Relaxed structures: Al4HfZrC5

One point defect at a time was put into Al4HfZrC5: C vacancy (site 1 of 5); C vacancy (site 4 of 5); Al vacancy (site 1 of 4). The perfect cell has 33 atoms. Its lattice was held, and the atoms relaxed.

A neutral C vacancy (site 1 of 5) in Al4HfZrC5 (R3m), 33-atom cell, relaxed in PBE:
32
Lattice="5.0133 2.8945 0.0001 0 -5.7889 0.0001 -1.6715 -0.9646 -13.6891" pbc="T T T"
Al 1.671 -2.894 -12.814
Al 0 0 -12.814
Al 3.341 0 -12.765
C 1.669 -4.822 -12.437
C 0.001 -1.928 -12.437
C 3.342 -1.932 -12.437
Al 1.533 -4.744 -10.529
Al 3.342 -2.088 -10.529
Al 0.137 -1.85 -10.529
C 1.671 -2.894 -9.578
C 0 0 -9.578
Zr 0.072 -3.901 -8.11
Zr 3.342 -3.775 -8.11
Zr 1.599 -1.006 -8.11
C 1.666 -4.821 -6.823
C 0.005 -1.927 -6.823
C 3.342 -1.935 -6.823
Hf 1.671 -2.894 -5.461
Hf 0 0 -5.461
Hf 3.342 0 -5.516
C 0.001 -3.86 -4.095
C 3.342 -3.858 -4.095
C 1.67 -0.965 -4.095
Al -0.006 -1.933 -3.207
Al 3.342 -1.923 -3.207
Al 1.677 0.961 -3.207
C -0.001 -1.93 -1.258
C 3.342 -1.929 -1.258
C 1.671 0.964 -1.258
Al 0 -3.854 -0.972
Al 1.665 -0.968 -0.972
Al 3.347 1.927 -0.972

A neutral C vacancy (site 4 of 5) in Al4HfZrC5 (R3m), 33-atom cell, relaxed in PBE:
32
Lattice="5.0133 2.8945 0.0001 0 -5.7889 0.0001 -1.6715 -0.9646 -13.6891" pbc="T T T"
Al 1.646 -2.88 -12.801
Al -0.001 -0.028 -12.801
Al 3.366 0.014 -12.801
C 3.342 -1.93 -12.433
C 1.67 0.965 -12.433
Al 3.341 -1.928 -10.451
Al 1.671 0.963 -10.451
Al 0.001 -1.929 -10.397
C 1.661 -2.889 -9.634
C 0 -0.011 -9.635
C 3.353 0.007 -9.635
Zr 0 -3.862 -8.144
Zr 3.339 -3.858 -8.144
Zr 1.673 -0.963 -8.133
C 0 -1.929 -6.79
C 3.342 -1.93 -6.794
C 1.671 0.965 -6.794
Hf 1.669 -2.894 -5.502
Hf 0 -0.001 -5.502
Hf 3.344 0.001 -5.502
C 0 -3.859 -4.051
C 3.342 1.93 -4.051
C 1.671 -0.965 -3.941
Al 1.671 -4.768 -3.227
Al -0.048 -1.957 -3.227
Al 3.39 -1.957 -3.227
Al 1.671 -0.965 -1.392
C 0.008 -1.925 -1.215
C 3.333 -1.925 -1.215
C 1.671 0.955 -1.215
Al 0 -3.859 -0.946
Al 3.342 1.93 -0.946

A neutral Al vacancy (site 1 of 4) in Al4HfZrC5 (R3m), 33-atom cell, relaxed in PBE:
32
Lattice="5.0133 2.8945 0.0001 0 -5.7889 0.0001 -1.6715 -0.9646 -13.6891" pbc="T T T"
Al 1.671 -2.894 -12.811
Al 0 0 -12.811
C 1.668 -4.822 -12.423
C 0.002 -1.928 -12.423
C 3.342 -1.932 -12.423
Al -0.033 -1.948 -10.481
Al 3.343 -1.891 -10.481
Al 1.705 0.946 -10.481
C 1.672 -2.894 -9.584
C 0 0.001 -9.584
C 3.342 0 -9.565
Zr 0.006 -3.863 -8.189
Zr 3.342 -3.852 -8.189
Zr 1.666 -0.968 -8.189
C 0 -1.929 -6.83
C 3.342 -1.929 -6.831
C 1.671 0.965 -6.831
Hf 0 -5.781 -5.505
Hf 1.677 -2.898 -5.505
Hf 3.335 -0.004 -5.506
C 0 -3.871 -4.145
C 3.332 -3.853 -4.145
C 1.681 -0.959 -4.145
Al -0.001 -1.93 -3.301
Al 3.342 -1.929 -3.183
Al 1.671 0.964 -3.183
C -0.001 -1.93 -1.4
C 3.341 -1.93 -1.222
C 1.671 0.964 -1.222
Al 0 -3.767 -0.841
Al 1.59 -1.012 -0.84
Al 3.422 1.883 -0.841
